Relaxed structures: NiIrGe2

Biaxial strain was applied to NiIrGe2 in the (001) plane. Positive strain is tensile. Indices refer to the conventional cell of the ordered crystal (P21/c). The atoms and the rest of the lattice relaxed, so that the only stress is the imposed one.

NiIrGe2 (P21/c), relaxed in r2SCAN (VASP):
{"group": "P2_1/c", "cell": {"a": 6.851, "b": 6.117, "c": 5.528, "beta": 90.22}, "sites": [["Ge", "4e", 0.1184, 0.5667, 0.1916], ["Ge", "4e", 0.3665, 0.0873, 0.3122], ["Ir", "4e", 0.3656, 0.699, 0.5034], ["Ni", "4e", 0.1151, 0.1963, 0.0048]]}

NiIrGe2 (P21/c), relaxed in PBEsol (GPAW):
{"group": "P2_1/c", "cell": {"a": 6.846, "b": 6.06, "c": 5.508, "beta": 90.21}, "sites": [["Ge", "4e", 0.1177, 0.5672, 0.19], ["Ge", "4e", 0.3662, 0.0901, 0.3137], ["Ir", "4e", 0.3652, 0.6967, 0.5019], ["Ni", "4e", 0.1144, 0.1931, 0.0069]]}

NiIrGe2 (P21/c), -0.75% biaxial strain in the (001) plane, relaxed in r2SCAN (VASP):
{"group": "P2_1/c", "cell": {"a": 6.799, "b": 6.071, "c": 5.564, "beta": 90.25}, "sites": [["Ge", "4e", 0.1182, 0.5653, 0.191], ["Ge", "4e", 0.3661, 0.0877, 0.3126], ["Ir", "4e", 0.3649, 0.6979, 0.5032], ["Ni", "4e", 0.1141, 0.1949, 0.0054]]}

NiIrGe2 (P21/c), -0.75% biaxial strain in the (001) plane, relaxed in PBEsol (GPAW):
{"group": "P2_1/c", "cell": {"a": 6.792, "b": 6.016, "c": 5.548, "beta": 90.23}, "sites": [["Ge", "4e", 0.1175, 0.5657, 0.1896], ["Ge", "4e", 0.3659, 0.0903, 0.314], ["Ir", "4e", 0.3643, 0.6957, 0.5017], ["Ni", "4e", 0.1134, 0.1921, 0.0075]]}

NiIrGe2 (P21/c), -1.5% biaxial strain in the (001) plane, relaxed in r2SCAN (VASP):
{"group": "P2_1/c", "cell": {"a": 6.748, "b": 6.025, "c": 5.601, "beta": 90.27}, "sites": [["Ge", "4e", 0.1179, 0.5641, 0.1905], ["Ge", "4e", 0.3656, 0.088, 0.3129], ["Ir", "4e", 0.3642, 0.697, 0.5029], ["Ni", "4e", 0.1132, 0.1937, 0.006]]}

NiIrGe2 (P21/c), -1.5% biaxial strain in the (001) plane, relaxed in PBEsol (GPAW):
{"group": "P2_1/c", "cell": {"a": 6.74, "b": 5.971, "c": 5.589, "beta": 90.25}, "sites": [["Ge", "4e", 0.1173, 0.5645, 0.1894], ["Ge", "4e", 0.3655, 0.0904, 0.3142], ["Ir", "4e", 0.3636, 0.6948, 0.5013], ["Ni", "4e", 0.1124, 0.1912, 0.0081]]}

NiIrGe2 (P21/c), -2.25% biaxial strain in the (001) plane, relaxed in r2SCAN (VASP):
{"group": "P2_1/c", "cell": {"a": 6.696, "b": 5.979, "c": 5.64, "beta": 90.28}, "sites": [["Ge", "4e", 0.1175, 0.563, 0.1902], ["Ge", "4e", 0.3653, 0.0882, 0.3132], ["Ir", "4e", 0.3634, 0.696, 0.5025], ["Ni", "4e", 0.1124, 0.1927, 0.0066]]}

NiIrGe2 (P21/c), -2.25% biaxial strain in the (001) plane, relaxed in PBEsol (GPAW):
{"group": "P2_1/c", "cell": {"a": 6.689, "b": 5.925, "c": 5.634, "beta": 90.27}, "sites": [["Ge", "4e", 0.1171, 0.5632, 0.1893], ["Ge", "4e", 0.3651, 0.0906, 0.3143], ["Ir", "4e", 0.3628, 0.6937, 0.5009], ["Ni", "4e", 0.1113, 0.1904, 0.0087]]}

NiIrGe2 (P21/c), -2.25% biaxial strain in the (001) plane, other dimensions held, relaxed in r2SCAN (VASP):
{"group": "P2_1/c", "cell": {"a": 6.696, "b": 5.979, "c": 5.528, "beta": 90.22}, "sites": [["Ge", "4e", 0.1171, 0.563, 0.1887], ["Ge", "4e", 0.3649, 0.0892, 0.3144], ["Ir", "4e", 0.3637, 0.6961, 0.5012], ["Ni", "4e", 0.1126, 0.1925, 0.0074]]}

NiIrGe2 (P21/c), -2.25% biaxial strain in the (001) plane, other dimensions held, relaxed in PBEsol (GPAW):
{"group": "P2_1/c", "cell": {"a": 6.689, "b": 5.925, "c": 5.508, "beta": 90.2}, "sites": [["Ge", "4e", 0.1167, 0.5634, 0.1875], ["Ge", "4e", 0.3648, 0.0917, 0.3157], ["Ir", "4e", 0.3631, 0.6939, 0.4998], ["Ni", "4e", 0.1118, 0.1902, 0.0093]]}
